Computed properties of Cs2Pb2F3I3 (Pmm2)

Cs2Pb2F3I3 was built from Cs2Pb2Cl3I3 (Pmm2; itself made from CsPbI3 by substitution) by replacing Cl by F.

The geometry is from PBE (VASP, 520 eV cutoff) under symmetry constraints. Single-point runs followed with the hybrid HSE06@PBE (GPAW). Values from the machine-learned potential PET-MAD-S 1.6 follow a separate relaxation.

Computing times, on virtual CPUs of a shared server
Method | k-points | One run
PBE (VASP) | 4×3×3 | not given
HSE06@PBE (GPAW) | 2×2×2 | 2.1 min on 4 CPUs
PET-MAD-S 1.6 | n/a | under 1 s on 1 CPU
One run is the wall time to compute the 10-atom cell from scratch, at fixed geometry with those k-points, plus any analysis of its bands, orbitals and charges, which differs between methods.

An atom moved by 1.7 Å as the cell relaxed, so its bonds may not be those that it was built with. The cell's proportions changed by 42% as it relaxed. A machine-learned potential finds that this structure, once disturbed, distorts and gains at least 75 meV per atom. Spin-orbit coupling is left out of the properties listed below, though the crystal holds I and Pb. The formation energy's elemental references include the I2 molecule.

The crystal is orthorhombic (Pmm2). Its primitive cell in POSCAR format:
Cs2Pb2F3I3
1.0
4.9904 0 0
0 8.3054 0
0 0 10.1931
F I Cs Pb
3 3 2 2
Direct
0 0.1856 0.3418
0.5 0 0.1917
0 0.8144 0.3418
0 0.2545 0.6911
0 0.7455 0.6911
0.5 0.5 0.2523
0.5 0.5 0.8799
0.5 0 0.4836
0 0 0.1845
0 0.5 0.4422

At 0 K, PET-MAD-S 1.6 finds it unstable, with imaginary vibration at the zone centre (down to 78i cm⁻¹).

Property | PBE | HSE06@PBE | PET-MAD-S 1.6
Band gap (eV) | 2.58 | 3.41 | n/a
Formation energy (eV/atom) | −1.749 | n/a | −1.929
Volume per atom (Å³) | 42.25 | n/a | 40.32
Harmonic-mean electron mass (m_e) | 3.354 | n/a | n/a

In PBE the gap is nearly direct; the valence edge is mainly I p; the conduction edge is mainly Pb p and I p.